Relaxed structures: AgSnMnTe3

The outermost plane of Te on both faces of a (001) film of AgSnMnTe3 was replaced by S or Se. The film has 12 atoms in its cell. They relaxed, at the in-plane lattice that an earlier step gave it.

A (001) film of AgSnMnTe3, about 9 Å thick (on the ordered crystal's own axes), spin-polarized, relaxed in PBEsol:
12
Lattice="7.9635 0 0 0 4.0563 0 0 0 19.909" pbc="T T F"
Te 1.722 1.014 6.161
Te 5.195 1.014 6.468
Mn 3.448 3.042 6.94
Sn 0.121 3.042 7.858
Ag 4.391 1.014 9.049
Te 2.57 3.042 9.721
Te 7.122 1.014 10.188
Ag 5.301 3.042 10.86
Sn 1.607 1.014 12.051
Mn 6.244 1.014 12.969
Te 4.498 3.042 13.441
Te 0.007 3.042 13.748

A (001) film of AgSnMnTe3, about 9 Å thick (on the ordered crystal's own axes), spin-polarized, relaxed in r2SCAN:
12
Lattice="7.9635 0 0 0 4.0563 0 0 0 19.909" pbc="T T F"
Te 1.532 1.014 6.034
Te 5.164 1.014 6.307
Mn 3.374 3.042 6.706
Sn 0.12 3.042 7.885
Ag 4.463 1.014 8.961
Te 2.592 3.042 9.658
Te 7.1 1.014 10.252
Ag 5.229 3.042 10.948
Sn 1.609 1.014 12.024
Mn 6.318 1.014 13.203
Te 4.528 3.042 13.602
Te 0.197 3.042 13.875

A (001) film of AgSnMnTe3, about 9 Å thick (on the ordered crystal's own axes), with S for the outermost Te, spin-polarized, relaxed in PBEsol:
12
Lattice="7.9635 0 0 0 4.0563 0 0 0 20.5861" pbc="T T F"
Te 4.917 1.014 6.749
S 1.723 1.014 6.925
Mn 3.148 3.042 7.226
Sn 0.176 3.042 8.211
Ag 4.389 1.014 9.392
Te 2.573 3.042 10.159
Te 7.119 1.014 10.427
Ag 5.303 3.042 11.194
Sn 1.553 1.014 12.375
Mn 6.544 1.014 13.36
S 0.006 3.042 13.661
Te 4.775 3.042 13.837

A (001) film of AgSnMnTe3, about 9 Å thick (on the ordered crystal's own axes), with S for the outermost Te, spin-polarized, relaxed in r2SCAN:
12
Lattice="7.9635 0 0 0 4.0563 0 0 0 20.5861" pbc="T T F"
Te 4.946 1.014 6.613
S 1.614 1.014 6.811
Mn 3.127 3.042 6.998
Sn 0.164 3.042 8.23
Ag 4.444 1.014 9.31
Te 2.578 3.042 10.109
Te 7.114 1.014 10.477
Ag 5.249 3.042 11.276
Sn 1.565 1.014 12.356
Mn 6.565 1.014 13.588
S 0.115 3.042 13.775
Te 4.746 3.042 13.973

A (001) film of AgSnMnTe3, about 9 Å thick (on the ordered crystal's own axes), with Se for the outermost Te, spin-polarized, relaxed in PBEsol:
12
Lattice="7.9635 0 0 0 4.0563 0 0 0 20.5861" pbc="T T F"
Se 1.724 1.014 6.741
Te 5.05 1.014 6.778
Mn 3.293 3.042 7.25
Sn 0.181 3.042 8.194
Ag 4.381 1.014 9.392
Te 2.572 3.042 10.123
Te 7.12 1.014 10.463
Ag 5.311 3.042 11.194
Sn 1.548 1.014 12.392
Mn 6.399 1.014 13.337
Se 0.004 3.042 13.845
Te 4.642 3.042 13.808

A (001) film of AgSnMnTe3, about 9 Å thick (on the ordered crystal's own axes), with Se for the outermost Te, spin-polarized, relaxed in r2SCAN:
12
Lattice="7.9635 0 0 0 4.0563 0 0 0 20.5861" pbc="T T F"
Se 1.578 1.014 6.632
Te 5.044 1.014 6.628
Mn 3.238 3.042 7.013
Sn 0.158 3.042 8.221
Ag 4.448 1.014 9.307
Te 2.584 3.042 10.065
Te 7.108 1.014 10.521
Ag 5.245 3.042 11.279
Sn 1.571 1.014 12.365
Mn 6.454 1.014 13.573
Se 0.151 3.042 13.954
Te 4.649 3.042 13.958
